Hf3Nb2Te10 (P-3m1)

Hf3Nb2Te10 was derived from Hf3V2Se10 (P-3m1; itself made from HfSe2 by substitution) by replacing Se by Te, then replacing V by Nb.

Method
We optimised the atoms and lattice with plane-wave PBE+D3(BJ) in GPAW, keeping the symmetry.

Computing times, on virtual CPUs of a shared server
Method | k-points | One run
PBE+D3(BJ) (GPAW) | 9×9×1 | 2.5 min on 8 CPUs
One run is the wall time to compute the 15-atom cell from scratch, at fixed geometry with those k-points, plus any analysis of its bands, orbitals and charges, which differs between methods.

The density of states is a broadened average over interpolated bands, and can be 20% or more from the value at the Fermi level itself. A review of the runs doubts the density of states, as the average over energy may be far from the value at the Fermi level itself, and can even change the other way.

Structure
Trigonal, P-3m1 (No. 164), with a = 3.759 Å, c = 32.743 Å
Nb 2c (0, 0, 0.1992)
Te 2d (1/3, 2/3, 0.2536), 2d (2/3, 1/3, 0.3421), 2d (1/3, 2/3, 0.0565), 2d (2/3, 1/3, 0.1449), 2d (1/3, 2/3, 0.4550)
Hf 2c (0, 0, 0.3986), 1a (0, 0, 0)

Properties
Property | PBE+D3(BJ)
Formation energy (eV/atom) | −0.642
Volume per atom (Å³) | 26.71
Density of states within 0.4 eV of E_F (states/eV per atom) | 0.46

It has no band gap in PBE+D3(BJ), and the states at the Fermi level are mainly Nb d, Te p and Hf d.